Relaxed structures: In5GaP3As3

One point defect at a time was put into In5GaP3As3: Ga-on-P antisite (site 2 of 3); In vacancy (site 4 of 5); Ga interstitial. The perfect cell has 24 atoms. Its lattice was held, and the atoms relaxed.

In5GaP3As3 (Pm), relaxed in SOGGA (VASP):
{"group": "Pm", "cell": {"a": 7.212, "b": 4.162, "c": 10.199, "beta": 90.06}, "sites": [["As", "1a", 0.3361, 0, 0.9199], ["As", "1b", 0.1515, 0.5, 0.5833], ["As", "1b", 0.8299, 0.5, 0.9018], ["Ga", "1b", 0.827, 0.5, 0.6618], ["In", "1a", 0.3409, 0, 0.6643], ["In", "1a", 0.6703, 0, 0.3404], ["In", "1a", 0.9957, 0, 0.9969], ["In", "1b", 0.1633, 0.5, 0.3267], ["In", "1b", 0.5046, 0.5, 0.0105], ["P", "1a", 0.6816, 0, 0.5903], ["P", "1a", 0.9962, 0, 0.2452], ["P", "1b", 0.503, 0.5, 0.2589]]}

In5GaP3As3 (Pm), relaxed in r2SCAN+SOC (our DFT code):
{"group": "Pm", "cell": {"a": 7.265, "b": 4.189, "c": 10.276, "beta": 90.03}, "sites": [["As", "1a", 0.3357, 0, 0.9198], ["As", "1b", 0.1517, 0.5, 0.5834], ["As", "1b", 0.8302, 0.5, 0.9021], ["Ga", "1b", 0.828, 0.5, 0.6626], ["In", "1a", 0.3402, 0, 0.6648], ["In", "1a", 0.6702, 0, 0.3403], ["In", "1a", 0.9959, 0, 0.9969], ["In", "1b", 0.1635, 0.5, 0.3271], ["In", "1b", 0.5043, 0.5, 0.0094], ["P", "1a", 0.6813, 0, 0.5903], ["P", "1a", 0.9963, 0, 0.2453], ["P", "1b", 0.5029, 0.5, 0.258]]}

A neutral Ga-on-P antisite (site 2 of 3) in In5GaP3As3 (Pm), 24-atom cell, relaxed in r2SCAN (our DFT code):
24
Lattice="0 -8.3795 0 -7.2689 -4.1898 0.0019 0.0027 -4.1898 -10.2811" pbc="T T T"
In -7.199 -12.569 -10.184
In -7.236 -8.38 -10.232
As -2.442 -12.569 -9.46
As -2.435 -8.38 -9.482
As -6.022 -14.68 -9.226
As -6.022 -10.459 -9.226
In -2.493 -8.38 -6.891
In -2.471 -12.569 -6.839
Ga -6.005 -10.467 -6.787
Ga -6.005 -6.293 -6.787
P -4.947 -12.569 -6.059
P -4.936 -8.38 -6.072
As -1.111 -10.452 -6.038
As -1.111 -6.307 -6.038
In -4.877 -12.569 -3.495
In -4.837 -8.38 -3.542
In -1.209 -10.448 -3.424
In -1.209 -6.311 -3.424
P -3.666 -10.474 -2.644
P -3.666 -6.285 -2.644
P -7.246 -12.569 -2.512
Ga -7.238 -8.38 -2.444
In -3.674 -10.474 -0.089
In -3.674 -6.285 -0.089

A neutral Ga-on-P antisite (site 2 of 3) in In5GaP3As3 (Pm), 24-atom cell, relaxed in PBEsol (our DFT code):
24
Lattice="0 -8.3406 0 -7.2473 -4.1703 -0.0003 -0.0005 -4.1703 -10.2485" pbc="T T T"
In -7.176 -12.511 -10.153
In -7.218 -8.341 -10.207
As -2.427 -8.341 -9.458
As -2.437 -12.511 -9.427
As -6.004 -14.613 -9.198
As -6.004 -10.408 -9.198
In -2.492 -8.341 -6.87
In -2.469 -12.511 -6.812
Ga -5.983 -10.419 -6.758
Ga -5.983 -6.262 -6.758
P -4.923 -8.341 -6.054
P -4.933 -12.511 -6.04
As -1.109 -10.401 -6.019
As -1.109 -6.28 -6.019
In -4.866 -12.511 -3.487
In -4.821 -8.341 -3.534
In -1.214 -10.393 -3.413
In -1.214 -6.288 -3.413
P -3.658 -10.426 -2.637
P -3.658 -6.255 -2.637
P -7.225 -12.511 -2.505
Ga -7.218 -8.341 -2.446
In -3.663 -10.424 -0.096
In -3.663 -6.258 -0.096

A neutral Ga-on-P antisite (site 2 of 3) in In5GaP3As3 (Pm), 24-atom cell, relaxed in SOGGA (VASP):
24
Lattice="0 -8.3247 0 -7.2123 -4.1623 0.004 0.0056 -4.1623 -10.1995" pbc="T T T"
In -7.178 -8.325 -10.153
In -7.125 -12.487 -10.093
As -2.424 -12.487 -9.381
As -2.409 -8.325 -9.42
As -5.967 -14.589 -9.145
As -5.967 -10.385 -9.145
In -2.454 -12.487 -6.774
In -2.479 -8.325 -6.842
Ga -5.948 -10.398 -6.717
Ga -5.948 -6.252 -6.717
P -4.909 -12.487 -6.008
As -1.101 -10.379 -5.991
P -4.897 -8.325 -6.021
As -1.101 -6.27 -5.991
In -4.843 -12.487 -3.466
In -4.799 -8.325 -3.514
In -1.202 -10.378 -3.393
In -1.202 -6.271 -3.393
P -3.641 -10.406 -2.63
P -3.641 -6.244 -2.63
P -7.192 -12.487 -2.489
Ga -7.182 -8.325 -2.422
In -3.646 -10.404 -0.101
In -3.646 -6.246 -0.101

A neutral Ga-on-P antisite (site 2 of 3) in In5GaP3As3 (Pm), 24-atom cell, relaxed in r2SCAN+SOC (our DFT code):
24
Lattice="0 -8.3784 0 -7.2649 -4.1892 0.0022 0.003 -4.1892 -10.2761" pbc="T T T"
In -7.199 -12.568 -10.177
In -7.23 -8.378 -10.229
As -2.439 -12.568 -9.456
As -2.437 -8.378 -9.474
As -6.019 -14.677 -9.223
As -6.019 -10.458 -9.223
In -2.49 -8.378 -6.883
In -2.47 -12.568 -6.836
Ga -6 -10.465 -6.784
Ga -6 -6.292 -6.784
P -4.944 -12.568 -6.056
P -4.933 -8.378 -6.067
As -1.109 -10.452 -6.035
As -1.109 -6.305 -6.035
In -4.874 -12.568 -3.494
In -4.835 -8.378 -3.539
In -1.208 -10.448 -3.421
In -1.208 -6.309 -3.421
P -3.663 -10.473 -2.644
P -3.663 -6.284 -2.644
P -7.243 -12.568 -2.512
Ga -7.232 -8.378 -2.442
In -3.671 -10.472 -0.09
In -3.671 -6.285 -0.09

A neutral In vacancy (site 4 of 5) in In5GaP3As3 (Pm), 24-atom cell, relaxed in r2SCAN (our DFT code):
23
Lattice="0 -8.3795 0 -7.2689 -4.1898 0.0019 0.0027 -4.1898 -10.2811" pbc="T T T"
As -2.415 -12.58 -9.421
As -2.415 -8.369 -9.421
As -6.04 -14.664 -9.293
As -6.057 -10.474 -9.283
Ga -6.046 -10.474 -6.772
In -2.422 -8.308 -6.761
Ga -6.006 -6.285 -6.806
In -2.422 -4.261 -6.761
P -4.928 -12.573 -6.069
P -4.928 -8.375 -6.069
As -1.094 -10.474 -6.002
As -1.05 -6.285 -5.724
In -4.91 -12.594 -3.471
In -4.91 -8.355 -3.471
In -1.158 -2.095 -3.346
P -3.66 -10.474 -2.678
P -3.631 -6.285 -2.665
P -0.057 -8.277 -2.624
P -0.057 -4.292 -2.624
In -7.244 -12.557 -0.095
In -3.665 -10.474 -0.124
In -7.244 -8.391 -0.095
In -3.653 -6.285 -0.134

A neutral In vacancy (site 4 of 5) in In5GaP3As3 (Pm), 24-atom cell, relaxed in PBEsol (our DFT code):
23
Lattice="0 -8.3406 0 -7.2473 -4.1703 -0.0003 -0.0005 -4.1703 -10.2485" pbc="T T T"
As -2.409 -12.523 -9.377
As -2.409 -8.328 -9.377
As -6.031 -14.596 -9.277
As -6.062 -10.426 -9.267
Ga -5.981 -6.255 -6.783
Ga -6.047 -10.426 -6.74
In -2.403 -8.235 -6.715
In -2.403 -4.275 -6.715
P -4.91 -12.517 -6.047
As -1.093 -10.426 -5.987
P -4.91 -8.335 -6.047
As -1.029 -6.255 -5.561
In -4.902 -12.555 -3.449
In -4.902 -8.296 -3.449
In -1.138 -2.085 -3.33
P -3.649 -10.426 -2.689
P -0.092 -8.183 -2.667
P -3.559 -6.255 -2.675
P -0.092 -4.328 -2.667
In -7.23 -12.495 -0.14
In -3.652 -10.426 -0.145
In -7.23 -8.357 -0.14
In -3.652 -6.255 -0.142

A neutral In vacancy (site 4 of 5) in In5GaP3As3 (Pm), 24-atom cell, relaxed in SOGGA (VASP):
23
Lattice="0 -8.3247 0 -7.2123 -4.1623 0.004 0.0056 -4.1623 -10.1995" pbc="T T T"
As -2.394 -12.501 -9.323
As -2.394 -8.31 -9.323
As -6 -14.568 -9.233
As -6.037 -10.406 -9.219
Ga -6.019 -10.406 -6.696
In -2.382 -8.207 -6.668
Ga -5.944 -6.243 -6.745
In -2.382 -4.28 -6.668
P -4.883 -12.494 -6.017
As -1.084 -10.406 -5.96
P -4.883 -8.318 -6.017
As -1.009 -6.243 -5.475
In -4.879 -8.27 -3.425
In -4.879 -4.216 -3.425
In -1.123 -2.081 -3.308
P -3.632 -10.406 -2.688
P -0.105 -8.148 -2.676
P -3.513 -6.244 -2.67
P -0.105 -4.339 -2.676
In -7.197 -12.469 -0.151
In -3.633 -10.406 -0.154
In -7.197 -8.342 -0.151
In -3.636 -6.244 -0.143

A neutral In vacancy (site 4 of 5) in In5GaP3As3 (Pm), 24-atom cell, relaxed in r2SCAN+SOC (our DFT code):
23
Lattice="0 -8.3784 0 -7.2649 -4.1892 0.0022 0.003 -4.1892 -10.2761" pbc="T T T"
As -2.416 -12.578 -9.415
As -2.416 -8.368 -9.415
As -6.039 -14.662 -9.289
As -6.056 -10.473 -9.279
Ga -6.043 -10.473 -6.768
In -2.419 -8.306 -6.757
Ga -6.001 -6.284 -6.802
In -2.419 -4.262 -6.757
P -4.925 -12.572 -6.065
P -4.925 -8.374 -6.065
As -1.094 -10.473 -6
As -1.049 -6.284 -5.718
In -4.906 -12.593 -3.469
In -4.906 -8.353 -3.469
In -1.157 -2.095 -3.345
P -3.658 -10.473 -2.677
P -3.624 -6.284 -2.664
P -0.057 -8.276 -2.624
P -0.057 -4.291 -2.624
In -7.24 -12.556 -0.095
In -3.662 -10.473 -0.125
In -7.24 -8.39 -0.095
In -3.652 -6.284 -0.133

A neutral Ga interstitial in In5GaP3As3 (Pm), 24-atom cell, relaxed in r2SCAN (our DFT code):
25
Lattice="0 -8.3795 0 -7.2689 -4.1898 0.0019 0.0027 -4.1898 -10.2811" pbc="T T T"
In -7.22 -12.571 -10.233
In -7.22 -8.378 -10.233
As -2.431 -12.589 -9.495
As -2.431 -8.36 -9.495
As -6.042 -14.664 -9.254
As -6.03 -10.474 -9.264
In -2.429 -8.289 -6.904
In -2.429 -4.28 -6.904
Ga -6.01 -10.474 -6.812
Ga -5.966 -6.285 -6.802
P -4.941 -12.604 -6.084
P -4.941 -8.345 -6.084
As -1.076 -10.474 -6.029
As -1.054 -6.285 -5.966
Ga -3.657 -10.474 -5.259
In -4.93 -8.294 -3.465
In -4.93 -4.275 -3.465
In -1.201 -6.285 -3.35
In -1.155 -2.095 -3.345
P -3.691 -10.474 -2.696
P -3.642 -6.285 -2.602
P -0.002 -8.367 -2.5
P -0.002 -4.202 -2.5
In -3.707 -10.474 -0.109
In -3.663 -6.285 -0.049

A neutral Ga interstitial in In5GaP3As3 (Pm), 24-atom cell, relaxed in PBEsol (our DFT code):
25
Lattice="0 -8.3406 0 -7.2473 -4.1703 -0.0003 -0.0005 -4.1703 -10.2485" pbc="T T T"
In -7.202 -12.51 -10.212
In -7.202 -8.342 -10.212
As -2.425 -12.523 -9.468
As -2.425 -8.328 -9.468
As -6.03 -14.596 -9.227
As -6.012 -10.426 -9.239
In -2.424 -8.253 -6.882
In -2.424 -4.258 -6.882
Ga -5.999 -10.426 -6.794
Ga -5.939 -6.255 -6.781
P -4.922 -12.537 -6.064
P -4.922 -8.315 -6.064
As -1.061 -10.426 -6.011
As -1.052 -6.255 -5.943
Ga -3.631 -10.426 -5.228
In -4.92 -8.26 -3.456
In -4.92 -4.251 -3.456
In -1.206 -6.255 -3.338
In -1.163 -2.085 -3.329
P -3.686 -10.426 -2.668
P -3.636 -6.255 -2.603
P -0.007 -8.328 -2.497
P -0.007 -4.183 -2.497
In -3.696 -10.426 -0.097
In -3.659 -6.255 -0.066

A neutral Ga interstitial in In5GaP3As3 (Pm), 24-atom cell, relaxed in SOGGA (VASP):
25
Lattice="0 -8.3247 0 -7.2123 -4.1623 0.004 0.0056 -4.1623 -10.1995" pbc="T T T"
In -7.16 -12.484 -10.157
In -7.16 -8.328 -10.157
As -2.411 -12.503 -9.423
As -2.411 -8.309 -9.423
As -6.001 -14.568 -9.175
As -5.978 -10.406 -9.183
In -2.411 -8.238 -6.845
In -2.411 -4.249 -6.845
Ga -5.959 -10.406 -6.748
Ga -5.898 -6.243 -6.74
P -4.899 -12.516 -6.037
As -1.049 -10.406 -5.985
P -4.899 -8.296 -6.037
As -1.043 -6.243 -5.91
Ga -3.615 -10.406 -5.208
In -4.892 -8.245 -3.442
In -4.892 -4.242 -3.442
In -1.195 -6.244 -3.314
In -1.153 -2.081 -3.314
P -3.667 -10.406 -2.66
P -3.618 -6.243 -2.591
P -0.003 -8.313 -2.484
P -0.003 -4.174 -2.484
In -3.685 -10.406 -0.1
In -3.641 -6.244 -0.063

A neutral Ga interstitial in In5GaP3As3 (Pm), 24-atom cell, relaxed in r2SCAN+SOC (our DFT code):
25
Lattice="0 -8.3784 0 -7.2649 -4.1892 0.0022 0.003 -4.1892 -10.2761" pbc="T T T"
In -7.216 -12.57 -10.228
In -7.216 -8.376 -10.228
As -2.429 -12.585 -9.489
As -2.429 -8.361 -9.489
As -6.036 -14.662 -9.251
As -6.027 -10.473 -9.261
In -2.429 -8.289 -6.899
In -2.429 -4.279 -6.899
Ga -6.007 -10.473 -6.809
Ga -5.962 -6.284 -6.799
P -4.939 -12.603 -6.08
P -4.939 -8.343 -6.08
As -1.075 -10.473 -6.027
As -1.054 -6.284 -5.964
Ga -3.656 -10.473 -5.256
In -4.927 -8.294 -3.462
In -4.927 -4.274 -3.462
In -1.199 -6.284 -3.349
In -1.154 -2.095 -3.343
P -3.688 -10.473 -2.692
P -3.639 -6.284 -2.602
P -0.003 -8.366 -2.499
P -0.003 -4.201 -2.499
In -3.702 -10.473 -0.107
In -3.662 -6.284 -0.051
